Ca2NiCd3Ga4 (P-4m2)

Ca2NiCd3Ga4 was derived from Ca2NiAu3Ga4 (P-4m2) by replacing Au by Cd.

How was it computed?
r2SCAN: meta-GGA DFT (our DFT code), gave the structure
HSE06: hybrid DFT (our DFT code), at the r2SCAN geometry
PBEsol: plane-wave DFT (our DFT code), relaxed for itself

Computing times, on virtual CPUs of a shared AMD EPYC server
Method | k-points | One run
r2SCAN (our DFT code) | 8×8×3 | 88 s on 1 CPU
r2SCAN (GPAW) | 8×8×3 | not given
PBEsol (our DFT code) | 8×8×3 | 63 s on 1 CPU
OFR2 (VASP) | 8×8×3 | not given
r2SCAN+rVV10 (our DFT code) | 8×8×3 | 47 s on 1 CPU
HSE06 (our DFT code) | 8×8×3 | 76 s on 8 CPUs
One run is the wall time to compute the 10-atom cell from scratch, at fixed geometry with those k-points, plus any analysis of its bands, orbitals and charges, which differs between methods.

The properties listed below are for a state with no moment on Ni. HSE06 tends to make a metal's bands too wide and its moments too large, so a GGA is often nearer to measurement. The density of states is a broadened average over interpolated bands, and can be 20% or more from the value at the Fermi level itself.

Where are the atoms?
The crystal is tetragonal (P-4m2). Its primitive cell in extended XYZ format, in Å:
10
Lattice="0 0 4.2214 -4.2214 0 0 0 -11.7054 0" pbc="T T T"
Ca -2.111 -2.668 0
Ca 0 -9.037 2.111
Ni 0 0 0
Ga -2.111 -5.853 2.111
Ga 0 -5.853 0
Ga -2.111 -10.243 0
Ga 0 -1.463 2.111
Cd -2.111 0 2.111
Cd -2.111 -7.602 0
Cd 0 -4.103 2.111

What is known of its stability?
At 0 K, PBEsol finds no imaginary vibration at the zone centre.

What does the calculation predict?
Formation energy (eV/atom): r2SCAN gives −0.254, PBEsol gives −0.253
Volume per atom (Å³): r2SCAN gives 20.86, PBEsol gives 20.37
Density of states at E_F (states/eV per atom): r2SCAN gives 0.43, HSE06 gives 0.36, PBEsol gives 0.45
Highest phonon at Γ (cm⁻¹): PBEsol gives 216

It has no band gap in r2SCAN, and the states at the Fermi level are mainly Ga p and Ni d. It has none in HSE06 either. With 11×11×4 k-points in place of 8×8×3, r2SCAN gives a density of states at E_F of 0.47 states/eV per atom.